Relaxed structures: La8AsSe4S3

In La8AsSe4S3, one La atom in 16 (next to 3 S and 3 Se) was replaced by Sr or Y. All runs used one cell of 32 atoms, in which the atoms and the lattice relaxed.

La8AsSe4S3 (R-3m), relaxed in r2SCAN (our DFT code):
{"group": "R-3m", "cell": {"a": 8.521, "c": 21.031}, "sites": [["As", "3a", 0, 0, 0], ["La", "6c", 0, 0, 0.256], ["La", "18h", 0.0041, 0.5021, 0.2548], ["S", "9e", 0, 0.5, 0], ["Se", "3b", 0, 0, 0.5], ["Se", "9d", 0, 0.5, 0.5]]}

La8AsSe4S3 (R-3m), relaxed in PBEsol (our DFT code):
{"group": "R-3m", "cell": {"a": 8.403, "c": 20.707}, "sites": [["As", "3a", 0, 0, 0], ["La", "6c", 0, 0, 0.2556], ["La", "18h", 0.0049, 0.5024, 0.2543], ["S", "9e", 0, 0.5, 0], ["Se", "3b", 0, 0, 0.5], ["Se", "9d", 0, 0.5, 0.5]]}

La8AsSe4S3 (R-3m), relaxed in rMS-RPBEl (VASP):
{"group": "R-3m", "cell": {"a": 8.508, "c": 21.036}, "sites": [["As", "3a", 0, 0, 0], ["La", "6c", 0, 0, 0.2564], ["La", "18h", 0.0037, 0.5019, 0.2553], ["S", "9e", 0, 0.5, 0], ["Se", "3b", 0, 0, 0.5], ["Se", "9d", 0, 0.5, 0.5]]}

La8AsSe4S3 (R-3m), relaxed in HSE06 (our DFT code):
{"group": "R-3m", "cell": {"a": 8.474, "c": 20.978}, "sites": [["As", "3a", 0, 0, 0], ["La", "6c", 0, 0, 0.2568], ["La", "18h", 0.0046, 0.5023, 0.2555], ["S", "9e", 0, 0.5, 0], ["Se", "3b", 0, 0, 0.5], ["Se", "9d", 0, 0.5, 0.5]]}

Sr substituting for La (next to 3 S and 3 Se) in La8AsSe4S3 (R-3m), 1 in 16, relaxed in r2SCAN (our DFT code):
{"group": "R3m", "cell": {"a": 8.533, "c": 42.107}, "sites": [["As", "3a", 0, 0, 0], ["As", "3a", 0, 0, 0.5001], ["La", "3a", 0, 0, 0.1269], ["La", "3a", 0, 0, 0.372], ["La", "3a", 0, 0, 0.6287], ["La", "9b", 0.0042, 0.5021, 0.8725], ["La", "9b", 0.0043, 0.5021, 0.3727], ["La", "9b", 0.1671, 0.3342, 0.4601], ["La", "9b", 0.1688, 0.3375, 0.961], ["S", "9b", 0.0005, 0.5002, 0.0001], ["S", "9b", 0.0008, 0.5004, 0.4997], ["Se", "3a", 0, 0, 0.25], ["Se", "3a", 0, 0, 0.7503], ["Se", "9b", 0.0027, 0.5014, 0.2503], ["Se", "9b", 0.1667, 0.3333, 0.0831], ["Sr", "3a", 0, 0, 0.8734]]}

Sr substituting for La (next to 3 S and 3 Se) in La8AsSe4S3 (R-3m), 1 in 16, relaxed in PBEsol (our DFT code):
{"group": "R3m", "cell": {"a": 8.415, "c": 41.462}, "sites": [["As", "3a", 0, 0, 0], ["As", "3a", 0, 0, 0.5001], ["La", "3a", 0, 0, 0.1266], ["La", "3a", 0, 0, 0.3723], ["La", "3a", 0, 0, 0.6285], ["La", "9b", 0.0048, 0.5024, 0.8728], ["La", "9b", 0.0049, 0.5025, 0.373], ["La", "9b", 0.1679, 0.3359, 0.4599], ["La", "9b", 0.1692, 0.3384, 0.9607], ["S", "9b", 0.0003, 0.5002, 0.0002], ["S", "9b", 0.1668, 0.3337, 0.833], ["Se", "3a", 0, 0, 0.25], ["Se", "3a", 0, 0, 0.7502], ["Se", "9b", 0.0026, 0.5013, 0.2503], ["Se", "9b", 0.1668, 0.3336, 0.0831], ["Sr", "3a", 0, 0, 0.8732]]}

Sr substituting for La (next to 3 S and 3 Se) in La8AsSe4S3 (R-3m), 1 in 16, relaxed in rMS-RPBEl (VASP):
{"group": "R3m", "cell": {"a": 8.528, "c": 42.13}, "sites": [["As", "3a", 0, 0, 0.0001], ["As", "3a", 0, 0, 0.5001], ["La", "3a", 0, 0, 0.1267], ["La", "3a", 0, 0, 0.3719], ["La", "3a", 0, 0, 0.6292], ["La", "9b", 0.0004, 0.5002, 0.1268], ["La", "9b", 0.0036, 0.5018, 0.8722], ["La", "9b", 0.0037, 0.5019, 0.3725], ["La", "9b", 0.1686, 0.3373, 0.9614], ["S", "9b", 0.0006, 0.5003, 0.0002], ["S", "9b", 0.1667, 0.3335, 0.8328], ["Se", "3a", 0, 0, 0.2499], ["Se", "3a", 0, 0, 0.7503], ["Se", "9b", 0.0045, 0.5022, 0.2505], ["Se", "9b", 0.1667, 0.3334, 0.083], ["Sr", "3a", 0, 0, 0.8735]]}

Sr substituting for La (next to 3 S and 3 Se) in La8AsSe4S3 (R-3m), 1 in 16, relaxed in HSE06 (our DFT code):
{"group": "R3m", "cell": {"a": 8.488, "c": 41.995}, "sites": [["As", "3a", 0, 0, 0.0001], ["As", "3a", 0, 0, 0.5001], ["La", "3a", 0, 0, 0.1271], ["La", "3a", 0, 0, 0.3716], ["La", "3a", 0, 0, 0.6292], ["La", "9b", 0.0045, 0.5023, 0.3724], ["La", "9b", 0.0047, 0.5023, 0.8721], ["La", "9b", 0.1671, 0.3341, 0.4603], ["La", "9b", 0.1689, 0.3378, 0.9613], ["S", "9b", 0.0005, 0.5002, 0.0001], ["S", "9b", 0.0013, 0.5006, 0.4997], ["Se", "3a", 0, 0, 0.25], ["Se", "3a", 0, 0, 0.7503], ["Se", "9b", 0.0034, 0.5017, 0.2503], ["Se", "9b", 0.1667, 0.3334, 0.0831], ["Sr", "3a", 0, 0, 0.8735]]}

Y substituting for La (next to 3 S and 3 Se) in La8AsSe4S3 (R-3m), 1 in 16, relaxed in r2SCAN (our DFT code) (doubtful):
{"group": "R3m", "cell": {"a": 8.489, "c": 41.956}, "sites": [["As", "3a", 0, 0, 0], ["As", "3a", 0, 0, 0.4997], ["La", "3a", 0, 0, 0.3731], ["La", "3a", 0, 0, 0.628], ["La", "3a", 0, 0, 0.8704], ["La", "9b", 0.0035, 0.5018, 0.3728], ["La", "9b", 0.0039, 0.502, 0.8724], ["La", "9b", 0.1689, 0.3378, 0.9608], ["La", "9b", 0.1693, 0.3386, 0.4607], ["S", "9b", 0.001, 0.5005, 0.0004], ["S", "9b", 0.1725, 0.3451, 0.8318], ["Se", "3a", 0, 0, 0.2498], ["Se", "3a", 0, 0, 0.7498], ["Se", "9b", 0.0108, 0.5054, 0.7516], ["Se", "9b", 0.1676, 0.3353, 0.583], ["Y", "3a", 0, 0, 0.1289]]}

Y substituting for La (next to 3 S and 3 Se) in La8AsSe4S3 (R-3m), 1 in 16, relaxed in PBEsol (our DFT code):
{"group": "R3m", "cell": {"a": 8.374, "c": 41.302}, "sites": [["As", "3a", 0, 0, 0.5002], ["As", "3a", 0, 0, 0], ["La", "3a", 0, 0, 0.1292], ["La", "3a", 0, 0, 0.3723], ["La", "3a", 0, 0, 0.6266], ["La", "9b", 0.0052, 0.5026, 0.873], ["La", "9b", 0.0052, 0.5026, 0.3728], ["La", "9b", 0.1689, 0.3378, 0.9603], ["La", "9b", 0.1693, 0.3386, 0.4607], ["S", "9b", 0.0101, 0.505, 0.5015], ["S", "9b", 0.1673, 0.3346, 0.3329], ["Se", "3a", 0, 0, 0.25], ["Se", "3a", 0, 0, 0.7501], ["Se", "9b", 0.0019, 0.5009, 0.7504], ["Se", "9b", 0.172, 0.344, 0.5819], ["Y", "3a", 0, 0, 0.8712]]}

Y substituting for La (next to 3 S and 3 Se) in La8AsSe4S3 (R-3m), 1 in 16, relaxed in rMS-RPBEl (VASP):
{"group": "R3m", "cell": {"a": 8.48, "c": 41.957}, "sites": [["As", "3a", 0, 0, 0.5002], ["As", "3a", 0, 0, 0], ["La", "3a", 0, 0, 0.1296], ["La", "3a", 0, 0, 0.3719], ["La", "3a", 0, 0, 0.6273], ["La", "9b", 0.0041, 0.5021, 0.3723], ["La", "9b", 0.0048, 0.5024, 0.8724], ["La", "9b", 0.1684, 0.3367, 0.9608], ["La", "9b", 0.1684, 0.3367, 0.4611], ["S", "9b", 0.0108, 0.5054, 0.5014], ["S", "9b", 0.1672, 0.3343, 0.333], ["Se", "3a", 0, 0, 0.2501], ["Se", "3a", 0, 0, 0.7501], ["Se", "9b", 0.002, 0.501, 0.7503], ["Se", "9b", 0.1718, 0.3437, 0.5819], ["Y", "3a", 0, 0, 0.8708]]}

Y substituting for La (next to 3 S and 3 Se) in La8AsSe4S3 (R-3m), 1 in 16, relaxed in HSE06 (our DFT code):
{"group": "R3m", "cell": {"a": 8.444, "c": 41.843}, "sites": [["As", "3a", 0, 0, 0.5003], ["As", "3a", 0, 0, 0], ["La", "3a", 0, 0, 0.1299], ["La", "3a", 0, 0, 0.3717], ["La", "3a", 0, 0, 0.6273], ["La", "9b", 0.0049, 0.5025, 0.3722], ["La", "9b", 0.0057, 0.5029, 0.8724], ["La", "9b", 0.1687, 0.3373, 0.4612], ["La", "9b", 0.1687, 0.3374, 0.9609], ["S", "9b", 0.0114, 0.5057, 0.5015], ["S", "9b", 0.1671, 0.3343, 0.333], ["Se", "3a", 0, 0, 0.2502], ["Se", "3a", 0, 0, 0.7501], ["Se", "9b", 0.002, 0.501, 0.7503], ["Se", "9b", 0.1723, 0.3445, 0.5818], ["Y", "3a", 0, 0, 0.8707]]}
